Relaxed structures: Y2CS

Films of Y2CS with (11-20) faces were cut to different thicknesses. Each has the bulk's composition, and bare surfaces. Indices refer to the conventional cell of the ordered crystal (P63/mmc). The in-plane lattice was held at the bulk's, and all atoms relaxed.

Y2CS (P63/mmc), relaxed in HSE06:
{"group": "P6_3/mmc", "cell": {"a": 3.7, "c": 12.869}, "sites": [["C", "2a", 0, 0, 0], ["S", "2c", "1/3", "2/3", 0.25], ["Y", "4f", "1/3", "2/3", 0.6036]]}

The (11-20) surface of Y2CS (P63/mmc), 3.7 Å film, relaxed in HSE06:
16
Lattice="12.8694 0 0 0 6.4089 0 0 0 14.8345" pbc="T T F"
S 9.652 0.662 6.362
S 3.217 5.747 6.362
Y 1.409 1.398 6.724
Y 5.025 1.398 6.724
Y 7.844 5.011 6.724
Y 11.46 5.011 6.724
C 0 3.204 7.115
C 6.435 3.204 7.115
C 0 0 7.72
C 6.435 0 7.72
Y 7.844 1.807 8.11
Y 11.46 1.807 8.11
Y 1.409 4.602 8.11
Y 5.025 4.602 8.11
S 3.217 2.543 8.473
S 9.652 3.866 8.473

The (11-20) surface of Y2CS (P63/mmc), 3.7 Å film, relaxed in PBEsol:
16
Lattice="12.7595 0 0 0 6.355 0 0 0 14.8345" pbc="T T F"
S 9.57 0.674 6.399
S 3.19 5.681 6.399
Y 1.404 1.392 6.693
Y 4.976 1.392 6.693
Y 7.783 4.963 6.693
Y 11.356 4.963 6.693
C 0 3.177 7.139
C 6.38 3.177 7.139
C 0 0 7.695
C 6.38 0 7.695
Y 7.783 1.785 8.142
Y 11.356 1.785 8.142
Y 1.404 4.57 8.142
Y 4.976 4.57 8.142
S 3.19 2.503 8.436
S 9.57 3.851 8.436

The (11-20) surface of Y2CS (P63/mmc), 3.7 Å film, relaxed in r2SCAN:
16
Lattice="12.897 0 0 0 6.4277 0 0 0 14.8345" pbc="T T F"
S 9.673 0.674 6.357
S 3.224 5.754 6.357
Y 1.417 1.402 6.718
Y 5.031 1.402 6.718
Y 7.866 5.026 6.718
Y 11.48 5.026 6.718
C 0 3.214 7.121
C 6.449 3.214 7.121
C 0 0 7.713
C 6.449 0 7.713
Y 7.866 1.812 8.116
Y 11.48 1.812 8.116
Y 1.417 4.615 8.116
Y 5.031 4.615 8.116
S 3.224 2.54 8.477
S 9.673 3.887 8.477

The (11-20) surface of Y2CS (P63/mmc), 5.5 Å film, relaxed in HSE06:
24
Lattice="12.8694 0 0 0 6.4089 0 0 0 16.669" pbc="T T F"
S 9.652 0.563 6.251
S 3.217 5.846 6.251
Y 1.269 1.293 6.6
Y 5.166 1.293 6.6
Y 7.704 5.116 6.6
Y 11.6 5.116 6.6
C 0 3.204 6.794
C 6.435 3.204 6.794
C 0 0 8.334
C 6.435 0 8.334
Y 7.822 2.06 8.334
Y 11.482 2.06 8.334
S 3.217 2.28 8.334
S 9.652 4.129 8.334
Y 1.387 4.349 8.334
Y 5.047 4.349 8.334
C 0 3.204 9.875
C 6.435 3.204 9.875
Y 1.269 1.293 10.069
Y 5.166 1.293 10.069
Y 7.704 5.116 10.069
Y 11.6 5.116 10.069
S 9.652 0.563 10.418
S 3.217 5.846 10.418

The (11-20) surface of Y2CS (P63/mmc), 5.5 Å film, relaxed in PBEsol:
24
Lattice="12.7595 0 0 0 6.355 0 0 0 16.669" pbc="T T F"
S 9.57 0.61 6.336
S 3.19 5.745 6.336
Y 1.264 1.261 6.612
Y 5.116 1.261 6.612
Y 7.643 5.094 6.612
Y 11.496 5.094 6.612
C 0 3.177 6.802
C 6.38 3.177 6.802
C 0 0 8.334
C 6.38 0 8.334
Y 7.776 2.048 8.334
Y 11.364 2.048 8.334
S 3.19 2.226 8.334
S 9.57 4.129 8.334
Y 1.396 4.307 8.334
Y 4.984 4.307 8.334
C 0 3.177 9.867
C 6.38 3.177 9.867
Y 1.264 1.261 10.057
Y 5.116 1.261 10.057
Y 7.643 5.094 10.057
Y 11.496 5.094 10.057
S 9.57 0.61 10.333
S 3.19 5.745 10.333

The (11-20) surface of Y2CS (P63/mmc), 5.5 Å film, relaxed in r2SCAN:
24
Lattice="12.897 0 0 0 6.4277 0 0 0 16.669" pbc="T T F"
S 9.673 0.583 6.27
S 3.224 5.845 6.27
Y 1.273 1.293 6.595
Y 5.175 1.293 6.595
Y 7.722 5.135 6.595
Y 11.624 5.135 6.595
C 0 3.214 6.791
C 6.449 3.214 6.791
C 0 0 8.334
C 6.449 0 8.334
Y 7.847 2.063 8.334
Y 11.498 2.063 8.334
S 3.224 2.282 8.334
S 9.673 4.146 8.334
Y 1.399 4.364 8.334
Y 5.05 4.364 8.334
C 0 3.214 9.878
C 6.449 3.214 9.878
Y 1.273 1.293 10.074
Y 5.175 1.293 10.074
Y 7.722 5.135 10.074
Y 11.624 5.135 10.074
S 9.673 0.583 10.399
S 3.224 5.845 10.399

The (11-20) surface of Y2CS (P63/mmc), 7.3 Å film, relaxed in HSE06:
32
Lattice="12.8694 0 0 0 6.4089 0 0 0 18.5035" pbc="T T F"
S 9.652 0.695 6.339
S 3.217 5.714 6.339
Y 1.299 1.272 6.628
Y 5.136 1.272 6.628
Y 7.733 5.137 6.628
Y 11.571 5.137 6.628
C 0 3.204 6.922
C 6.435 3.204 6.922
C 0 0 8.081
C 6.435 0 8.081
Y 7.829 1.995 8.24
Y 11.475 1.995 8.24
S 3.217 2.299 8.249
S 9.652 4.11 8.249
Y 1.395 4.414 8.24
Y 5.04 4.414 8.24
S 9.652 0.906 10.254
Y 1.395 1.209 10.263
Y 5.04 1.209 10.263
Y 7.829 5.2 10.263
Y 11.475 5.2 10.263
S 3.217 5.503 10.254
C 0 3.204 10.422
C 6.435 3.204 10.422
C 0 0 11.582
C 6.435 0 11.582
Y 7.733 1.933 11.876
Y 11.571 1.933 11.876
Y 1.299 4.476 11.876
Y 5.136 4.476 11.876
S 3.217 2.509 12.165
S 9.652 3.9 12.165

The (11-20) surface of Y2CS (P63/mmc), 7.3 Å film, relaxed in PBEsol:
32
Lattice="12.7595 0 0 0 6.355 0 0 0 18.5035" pbc="T T F"
S 9.57 0.712 6.41
S 3.19 5.643 6.41
Y 1.29 1.25 6.639
Y 5.09 1.25 6.639
Y 7.67 5.105 6.639
Y 11.47 5.105 6.639
C 0 3.177 6.946
C 6.38 3.177 6.946
C 0 0 8.112
C 6.38 0 8.112
S 3.19 2.266 8.241
S 9.57 4.089 8.241
Y 7.773 1.988 8.275
Y 11.366 1.988 8.275
Y 1.393 4.367 8.275
Y 4.987 4.367 8.275
Y 1.393 1.189 10.228
Y 4.987 1.189 10.228
Y 7.773 5.166 10.228
Y 11.366 5.166 10.228
S 9.57 0.911 10.262
S 3.19 5.443 10.262
C 0 3.177 10.391
C 6.38 3.177 10.391
C 0 0 11.557
C 6.38 0 11.557
Y 7.67 1.927 11.865
Y 11.47 1.927 11.865
Y 1.29 4.428 11.865
Y 5.09 4.428 11.865
S 3.19 2.466 12.094
S 9.57 3.889 12.094

The (11-20) surface of Y2CS (P63/mmc), 7.3 Å film, relaxed in r2SCAN:
32
Lattice="12.897 0 0 0 6.4277 0 0 0 18.5035" pbc="T T F"
S 9.673 0.707 6.34
S 3.224 5.721 6.34
Y 1.305 1.274 6.618
Y 5.144 1.274 6.618
Y 7.753 5.153 6.618
Y 11.592 5.153 6.618
C 0 3.214 6.918
C 6.449 3.214 6.918
C 0 0 8.077
C 6.449 0 8.077
Y 7.851 2 8.237
Y 11.495 2 8.237
S 3.224 2.303 8.245
S 9.673 4.125 8.245
Y 1.402 4.427 8.237
Y 5.046 4.427 8.237
S 9.673 0.911 10.258
Y 1.402 1.213 10.266
Y 5.046 1.213 10.266
Y 7.851 5.214 10.266
Y 11.495 5.214 10.266
S 3.224 5.517 10.258
C 0 3.214 10.426
C 6.449 3.214 10.426
C 0 0 11.585
C 6.449 0 11.585
Y 7.753 1.939 11.886
Y 11.592 1.939 11.886
Y 1.305 4.488 11.886
Y 5.144 4.488 11.886
S 3.224 2.507 12.164
S 9.673 3.921 12.164

The (11-20) surface of Y2CS (P63/mmc), 9.2 Å film, relaxed in HSE06:
40
Lattice="12.8694 0 0 0 6.4089 0 0 0 20.338" pbc="T T F"
S 9.652 0.65 6.266
S 3.217 5.759 6.266
Y 1.291 1.255 6.613
Y 5.144 1.255 6.613
Y 7.726 5.154 6.613
Y 11.578 5.154 6.613
C 0 3.204 6.827
C 6.435 3.204 6.827
C 0 0 8.235
C 6.435 0 8.235
Y 7.814 2.084 8.283
Y 11.49 2.084 8.283
S 3.217 2.228 8.285
S 9.652 4.181 8.285
Y 1.379 4.325 8.283
Y 5.055 4.325 8.283
S 9.652 0.93 10.169
Y 1.29 1.136 10.169
Y 5.144 1.136 10.169
C 0 3.204 10.169
C 6.435 3.204 10.169
Y 7.725 5.273 10.169
Y 11.579 5.273 10.169
S 3.217 5.479 10.169
C 0 0 12.103
C 6.435 0 12.103
Y 7.814 2.084 12.055
Y 11.49 2.084 12.055
S 3.217 2.228 12.053
S 9.652 4.181 12.053
Y 1.379 4.325 12.055
Y 5.055 4.325 12.055
C 0 3.204 13.511
C 6.435 3.204 13.511
Y 1.291 1.255 13.725
Y 5.144 1.255 13.725
Y 7.726 5.154 13.725
Y 11.578 5.154 13.725
S 9.652 0.65 14.072
S 3.217 5.759 14.072

The (11-20) surface of Y2CS (P63/mmc), 9.2 Å film, relaxed in PBEsol:
40
Lattice="12.7595 0 0 0 6.355 0 0 0 20.338" pbc="T T F"
S 9.57 0.687 6.361
S 3.19 5.668 6.361
Y 1.287 1.23 6.637
Y 5.092 1.23 6.637
Y 7.667 5.125 6.637
Y 11.472 5.125 6.637
C 0 3.177 6.853
C 6.38 3.177 6.853
C 0 0 8.251
C 6.38 0 8.251
Y 7.761 2.07 8.309
Y 11.378 2.07 8.309
S 3.19 2.192 8.299
S 9.57 4.163 8.299
Y 1.381 4.285 8.309
Y 4.999 4.285 8.309
S 9.57 0.924 10.169
Y 1.291 1.115 10.169
Y 5.088 1.115 10.169
C 0 3.177 10.169
C 6.38 3.177 10.169
Y 7.671 5.24 10.169
Y 11.468 5.24 10.169
S 3.19 5.431 10.169
Y 7.761 2.07 12.029
Y 11.378 2.07 12.029
S 3.19 2.192 12.039
S 9.57 4.163 12.039
Y 1.381 4.285 12.029
Y 4.999 4.285 12.029
C 0 0 12.087
C 6.38 0 12.087
C 0 3.177 13.485
C 6.38 3.177 13.485
Y 1.287 1.23 13.701
Y 5.092 1.23 13.701
Y 7.667 5.125 13.701
Y 11.472 5.125 13.701
S 9.57 0.687 13.976
S 3.19 5.668 13.976

The (11-20) surface of Y2CS (P63/mmc), 9.2 Å film, relaxed in r2SCAN:
40
Lattice="12.897 0 0 0 6.4277 0 0 0 20.338" pbc="T T F"
S 9.673 0.669 6.276
S 3.224 5.758 6.276
Y 1.297 1.256 6.603
Y 5.151 1.256 6.603
Y 7.746 5.172 6.603
Y 11.6 5.172 6.603
C 0 3.214 6.819
C 6.449 3.214 6.819
C 0 0 8.23
C 6.449 0 8.23
Y 7.837 2.088 8.276
Y 11.509 2.088 8.276
S 3.224 2.232 8.28
S 9.673 4.196 8.28
Y 1.388 4.339 8.276
Y 5.06 4.339 8.276
S 9.673 0.932 10.169
Y 1.296 1.139 10.169
Y 5.152 1.139 10.169
C 0 3.214 10.169
C 6.449 3.214 10.169
Y 7.745 5.289 10.169
Y 11.601 5.289 10.169
S 3.224 5.495 10.169
C 0 0 12.108
C 6.449 0 12.108
Y 7.837 2.088 12.062
Y 11.509 2.088 12.062
S 3.224 2.232 12.058
S 9.673 4.196 12.058
Y 1.388 4.339 12.062
Y 5.06 4.339 12.062
C 0 3.214 13.519
C 6.449 3.214 13.519
Y 1.297 1.256 13.735
Y 5.151 1.256 13.735
Y 7.746 5.172 13.735
Y 11.6 5.172 13.735
S 9.673 0.669 14.062
S 3.224 5.758 14.062
